Relaxed structures: ScGaO3

One point defect at a time was put into ScGaO3: Sc-on-Ga antisite; O interstitial; H interstitial. The perfect cell has 30 atoms. Its lattice was held, and the atoms relaxed.

A neutral Sc-on-Ga antisite in ScGaO3 (P63/mmc), 30-atom cell, relaxed in PBEsol (VASP):
{"group": "P-31m", "cell": {"a": 5.723, "c": 12.238}, "sites": [["Ga", "1a", 0, 0, 0], ["Ga", "2c", "1/3", "2/3", 0], ["Ga", "2d", "1/3", "2/3", 0.5], ["O", "2e", 0, 0, 0.2621], ["O", "4h", "1/3", "2/3", 0.2455], ["O", "6k", 0, 0.3312, 0.9246], ["O", "6k", 0, 0.3475, 0.577], ["Sc", "1b", 0, 0, 0.5], ["Sc", "6k", 0, 0.3343, 0.7499]]}

A neutral O interstitial in ScGaO3 (P63/mmc), 30-atom cell, relaxed in PBEsol (VASP):
31
Lattice="0 5.723 0 -4.9563 -2.8615 0 0 0 12.2379" pbc="T T T"
O -3.33 -1.878 0.928
O -1.623 0.994 0.916
O -0.1 3.892 0.958
O -3.292 0.032 3.043
Sc -4.928 0.995 3.021
Sc -1.612 0.967 2.989
Sc -3.237 3.844 2.974
O -4.885 -2.814 3.064
O -1.6 2.865 3.234
O -1.594 0.657 5.067
O -4.838 1.088 5.205
O -3.27 3.821 5.164
Ga -4.932 -2.716 5.876
Ga -3.198 -0.076 6.024
Ga -1.473 3.126 6.138
O -0.01 2.051 6.921
O -2.75 1.729 6.964
O -1.796 -0.996 7.126
O -3.949 2.405 7.442
Sc -0.044 1.935 9.012
Sc -1.706 -0.901 9.199
O -3.375 0.065 9.222
O -1.672 2.897 9.294
Sc -3.367 1.977 9.383
O -0.104 0.097 9.546
O -1.754 -0.934 11.348
O -0.009 2.016 11.34
O -3.338 1.918 11.428
Ga -3.35 -0.006 12.197
Ga -0.054 0.072 12.224
Ga -1.629 2.923 12.218

A neutral H interstitial in ScGaO3 (P63/mmc), 30-atom cell, relaxed in PBEsol (VASP):
31
Lattice="0 5.723 0 -4.9563 -2.8615 0 0 0 12.2379" pbc="T T T"
Ga -3.273 0.027 0.045
Ga -1.683 2.881 0.036
Ga -0.006 5.685 0.045
O -3.305 -1.906 0.935
O -1.669 0.915 0.971
O -4.93 0.99 0.971
Sc -3.346 -1.882 3.014
Sc -1.663 0.975 3.061
O -1.692 2.886 3.113
Sc -0.023 3.816 3.061
O -3.31 0.032 3.183
O -0.029 -0.009 3.183
O -3.364 -1.871 5.134
O -1.612 1.068 5.283
O -0.077 3.727 5.283
Ga -1.865 2.986 5.951
Ga -3.288 0.108 6.082
Ga -0.084 5.658 6.082
O -1.73 -0.906 7.018
O -3.383 1.954 7.018
O -4.551 -1.186 7.233
H -3.716 -1.668 7.456
O -1.606 2.836 9.003
Sc -3.277 1.897 9.2
Sc -1.628 4.754 9.2
O -3.288 -0.01 9.256
O -4.938 2.855 9.256
Sc -4.949 -0.957 9.431
O -3.263 1.917 11.337
O -1.638 4.731 11.337
O -0.032 1.928 11.447
